Computed properties of BaSr3H4N4 (Imm2)

This crystal was built from SrHN (Cmcm) by replacing 25% of the Sr by Ba in an ordered pattern.

Structure relaxed by r2SCAN in our DFT code. Also run on that structure: the hybrid HSE06 (our DFT code) and TASK (VASP). Relaxed separately: PBEsol (our DFT code).

Computing times, on virtual CPUs of a shared AMD EPYC server
Method | k-points | One run
r2SCAN (our DFT code) | 5×5×5 | 59 s on 1 CPU
PBEsol (our DFT code) | 5×5×5 | 28 s on 1 CPU
TASK (VASP) | 5×5×5 | not given
HSE06 (our DFT code) | 3×3×3 | 42 s on 1 CPU
DD-RSH-CAM (our DFT code) | 3×3×3 | 55 s on 1 CPU
One run is the wall time to compute the 12-atom cell from scratch, at fixed geometry with those k-points, plus any analysis of its bands, orbitals and charges, which differs between methods. One run of DD-RSH-CAM (our DFT code) leaves out the run for its permittivity.

TASK is a meta-GGA for band gaps, whose exchange depends strongly on the kinetic energy density, with LDA correlation.

Band gap (eV): r2SCAN gives 1.62, HSE06 gives 2.33, PBEsol gives 1.13, TASK gives 3.01
Formation energy (eV/atom): r2SCAN gives −0.791, PBEsol gives −0.737
Volume per atom (Å³): r2SCAN gives 15.84, PBEsol gives 15.42
Mean static permittivity: r2SCAN gives 13.4
Bulk modulus (GPa): PBEsol gives 46
Harmonic-mean electron mass (m_e): r2SCAN gives 0.341, PBEsol gives 0.310, TASK gives 0.402
Harmonic-mean hole mass (m_e): r2SCAN gives 1.05, PBEsol gives 0.97, TASK gives 1.13
Mean electronic permittivity: r2SCAN gives 4.09

In r2SCAN the gap is indirect; the valence edge is mainly N p; the conduction edge is mainly Sr s and N s.

At 0 K, r2SCAN finds no imaginary vibration at the zone centre. Its r2SCAN energy of mixing from SrHN and BaHN in the Cmcm structure is +13 meV/atom.

Orthorhombic, Imm2 (No. 44), with a = 5.314 Å, b = 11.160 Å, c = 6.410 Å
H 2a (0, 0, 0.633), 2b (1/2, 0, 0.152), 4d (0, 0.2434, 0.354)
N 2a (0, 0, 0.795), 2b (1/2, 0, 0.313), 4d (0, 0.2578, 0.194)
Ba 2a (0, 0, 0.195)
Sr 2b (0, 1/2, 0.190), 4d (0, 0.2469, 0.813)

Ba has 5 N at 2.57 to 2.88 Å; Sr has 5 N at 2.42 to 2.82 Å.